Cs5AuBr4 (I4/mmm)

The starting structure is a calculated one from the Alexandria database (agm006086889).

Method
Structure relaxed by HSE06 in our DFT code. Also run on that structure: r2SCAN+SOC (our DFT code). Relaxed separately: r2SCAN (our DFT code) and the machine-learned potential MACE-MPA-0.

Computing times, on virtual CPUs of a shared AMD EPYC server
Method | k-points | One run
HSE06 (our DFT code) | 5×5×5 | 45 s on 8 CPUs
HSE06 (VASP) | 3×3×3 | not given
r2SCAN (our DFT code) | 5×5×5 | 71 s on 1 CPU
r2SCAN+SOC (our DFT code) | 5×5×5 | 83 s on 2 CPUs
SCAN+rVV10 (VASP) | 5×5×5 | not given
HSE12 (our DFT code) | 3×3×3 | 59 s on 2 CPUs
MACE-MPA-0 | n/a | under 1 s on 1 CPU
One run is the wall time to compute the 10-atom cell from scratch, at fixed geometry with those k-points, plus any analysis of its bands, orbitals and charges, which differs between methods. Semilocal runs correct the energies, forces and stresses of HSE06 (VASP) and HSE12 (our DFT code) for a coarse k-mesh, and a single run's time leaves them out.

The formation energy's elemental references include the Br2 molecule.

Structure
The crystal is tetragonal, I4/mmm (No. 139), with a = 5.210 Å, c = 36.859 Å. Its sites are Br 4e (0, 0, 0.1003), 4e (0, 0, 0.2997); Cs 2a (0, 0, 0), 4e (0, 0, 0.2001), 4e (0, 0, 0.3992); Au 2b (0, 0, 1/2).

Properties
Band gap (eV): HSE06 gives 3.31, r2SCAN gives 3.09, r2SCAN+SOC gives 3.06
Formation energy (eV/atom): HSE06 gives −1.625, r2SCAN gives −1.754, MACE-MPA-0 gives −1.607
Volume per atom (Å³): HSE06 gives 50.03, r2SCAN gives 48.81, MACE-MPA-0 gives 49.17
Bulk modulus (GPa): MACE-MPA-0 gives 9
Harmonic-mean electron mass (m_e): r2SCAN gives 0.518, r2SCAN+SOC gives 0.541
Harmonic-mean hole mass (m_e): r2SCAN gives 1.01, r2SCAN+SOC gives 1.03
Shear modulus (GPa): MACE-MPA-0 gives 4
Debye temperature from elasticity (K): MACE-MPA-0 gives 89
Highest TO phonon at Γ (cm⁻¹): MACE-MPA-0 gives 81

In HSE06 the gap is direct.

Stability
At 0 K, PBEsol in our DFT code finds no imaginary vibration at the zone centre.